Relaxed structures: Al2O3

In Al2O3, every Al atom was replaced by Ga, Y, In or Lu. Each began in the structure of Al2O3, and the atoms and the lattice relaxed within its symmetry.

Al2O3 (R3m), relaxed in PBEsol+D3(BJ) (GPAW):
{"group": "R3m", "cell": {"a": 3.018, "c": 17.262}, "sites": [["Al", "3a", 0, 0, 0.1929], ["Al", "3a", 0, 0, 0.6933], ["O", "3a", 0, 0, 0.0282], ["O", "3a", 0, 0, 0.5821], ["O", "3a", 0, 0, 0.8064]]}

Al2O3 (R3m), relaxed in r2SCAN+SOC (our DFT code):
{"group": "R3m", "cell": {"a": 3.003, "c": 17.34}, "sites": [["Al", "3a", 0, 0, 0.3067], ["Al", "3a", 0, 0, 0.807], ["O", "3a", 0, 0, 0.1935], ["O", "3a", 0, 0, 0.4179], ["O", "3a", 0, 0, 0.9719]]}

Al2O3 (R3m), relaxed in optB88-vdW (CP2K):
{"group": "R3m", "cell": {"a": 3.025, "c": 17.455}, "sites": [["Al", "3a", 0, 0, 0.3067], ["Al", "3a", 0, 0, 0.8069], ["O", "3a", 0, 0, 0.1936], ["O", "3a", 0, 0, 0.4179], ["O", "3a", 0, 0, 0.9719]]}

Ga2O3 (R3m), relaxed in r2SCAN+SOC (our DFT code):
{"group": "R3m", "cell": {"a": 3.14, "c": 17.894}, "sites": [["Ga", "3a", 0, 0, 0.3069], ["Ga", "3a", 0, 0, 0.8071], ["O", "3a", 0, 0, 0.193], ["O", "3a", 0, 0, 0.4185], ["O", "3a", 0, 0, 0.9715]]}

Ga2O3 (R3m), relaxed in optB88-vdW (CP2K):
{"group": "R3m", "cell": {"a": 3.199, "c": 18.108}, "sites": [["Ga", "3a", 0, 0, 0.307], ["Ga", "3a", 0, 0, 0.8072], ["O", "3a", 0, 0, 0.193], ["O", "3a", 0, 0, 0.4186], ["O", "3a", 0, 0, 0.9713]]}

Y2O3 (R3m), relaxed in r2SCAN (our DFT code):
{"group": "R3m", "cell": {"a": 3.691, "c": 19.302}, "sites": [["O", "3a", 0, 0, 0.1912], ["O", "3a", 0, 0, 0.4223], ["O", "3a", 0, 0, 0.9587], ["Y", "3a", 0, 0, 0.3084], ["Y", "3a", 0, 0, 0.8164]]}

Y2O3 (R3m), relaxed in PBEsol (our DFT code):
{"group": "R3m", "cell": {"a": 3.671, "c": 19.125}, "sites": [["O", "3a", 0, 0, 0.1911], ["O", "3a", 0, 0, 0.4226], ["O", "3a", 0, 0, 0.9578], ["Y", "3a", 0, 0, 0.3085], ["Y", "3a", 0, 0, 0.8169]]}

Y2O3 (R3m), relaxed in r2SCAN+SOC (our DFT code):
{"group": "R3m", "cell": {"a": 3.691, "c": 19.301}, "sites": [["O", "3a", 0, 0, 0.1912], ["O", "3a", 0, 0, 0.4223], ["O", "3a", 0, 0, 0.9587], ["Y", "3a", 0, 0, 0.3084], ["Y", "3a", 0, 0, 0.8164]]}

Y2O3 (R3m), relaxed in optB88-vdW (CP2K):
{"group": "R3m", "cell": {"a": 3.7, "c": 19.315}, "sites": [["O", "3a", 0, 0, 0.1912], ["O", "3a", 0, 0, 0.4224], ["O", "3a", 0, 0, 0.9586], ["Y", "3a", 0, 0, 0.3085], ["Y", "3a", 0, 0, 0.8163]]}

In2O3 (R3m), relaxed in r2SCAN+SOC (our DFT code):
{"group": "R3m", "cell": {"a": 3.506, "c": 18.907}, "sites": [["In", "3a", 0, 0, 0.1898], ["In", "3a", 0, 0, 0.6922], ["O", "3a", 0, 0, 0.0338], ["O", "3a", 0, 0, 0.579], ["O", "3a", 0, 0, 0.8083]]}

In2O3 (R3m), relaxed in optB88-vdW (CP2K):
{"group": "R3m", "cell": {"a": 3.566, "c": 19.128}, "sites": [["In", "3a", 0, 0, 0.1893], ["In", "3a", 0, 0, 0.6917], ["O", "3a", 0, 0, 0.0351], ["O", "3a", 0, 0, 0.5786], ["O", "3a", 0, 0, 0.8082]]}

Lu2O3 (R3m), relaxed in r2SCAN (our DFT code):
{"group": "R3m", "cell": {"a": 3.591, "c": 19.038}, "sites": [["Lu", "3a", 0, 0, 0.3085], ["Lu", "3a", 0, 0, 0.8149], ["O", "3a", 0, 0, 0.1914], ["O", "3a", 0, 0, 0.4214], ["O", "3a", 0, 0, 0.9608]]}

Lu2O3 (R3m), relaxed in PBEsol (our DFT code):
{"group": "R3m", "cell": {"a": 3.579, "c": 18.908}, "sites": [["Lu", "3a", 0, 0, 0.3086], ["Lu", "3a", 0, 0, 0.8154], ["O", "3a", 0, 0, 0.1913], ["O", "3a", 0, 0, 0.4217], ["O", "3a", 0, 0, 0.9599]]}

Lu2O3 (R3m), relaxed in PBEsol+D3(BJ) (GPAW):
{"group": "R3m", "cell": {"a": 3.568, "c": 18.792}, "sites": [["Lu", "3a", 0, 0, 0.3088], ["Lu", "3a", 0, 0, 0.8157], ["O", "3a", 0, 0, 0.1912], ["O", "3a", 0, 0, 0.422], ["O", "3a", 0, 0, 0.9592]]}

Lu2O3 (R3m), relaxed in r2SCAN+SOC (our DFT code):
{"group": "R3m", "cell": {"a": 3.588, "c": 19.028}, "sites": [["Lu", "3a", 0, 0, 0.1852], ["Lu", "3a", 0, 0, 0.6915], ["O", "3a", 0, 0, 0.0391], ["O", "3a", 0, 0, 0.5786], ["O", "3a", 0, 0, 0.8086]]}

Lu2O3 (R3m), relaxed in optB88-vdW (CP2K):
{"group": "R3m", "cell": {"a": 3.606, "c": 19.104}, "sites": [["Lu", "3a", 0, 0, 0.1854], ["Lu", "3a", 0, 0, 0.6915], ["O", "3a", 0, 0, 0.0391], ["O", "3a", 0, 0, 0.5785], ["O", "3a", 0, 0, 0.8085]]}

Ga2O3 (R3m), held on the lattice of Al2O3, relaxed in r2SCAN (our DFT code):
{"group": "R3m", "cell": {"a": 3.003, "c": 17.339}, "sites": [["Ga", "3a", 0, 0, 0.3067], ["Ga", "3a", 0, 0, 0.8069], ["O", "3a", 0, 0, 0.1938], ["O", "3a", 0, 0, 0.418], ["O", "3a", 0, 0, 0.9716]]}

Ga2O3 (R3m), held on the lattice of Al2O3, relaxed in r2SCAN+SOC (our DFT code):
{"group": "R3m", "cell": {"a": 3.003, "c": 17.34}, "sites": [["Ga", "3a", 0, 0, 0.1931], ["Ga", "3a", 0, 0, 0.6933], ["O", "3a", 0, 0, 0.0284], ["O", "3a", 0, 0, 0.582], ["O", "3a", 0, 0, 0.8062]]}

Ga2O3 (R3m), held on the lattice of Al2O3, relaxed in optB88-vdW (CP2K):
{"group": "R3m", "cell": {"a": 3.025, "c": 17.456}, "sites": [["Ga", "3a", 0, 0, 0.1931], ["Ga", "3a", 0, 0, 0.693], ["O", "3a", 0, 0, 0.0288], ["O", "3a", 0, 0, 0.5821], ["O", "3a", 0, 0, 0.806]]}
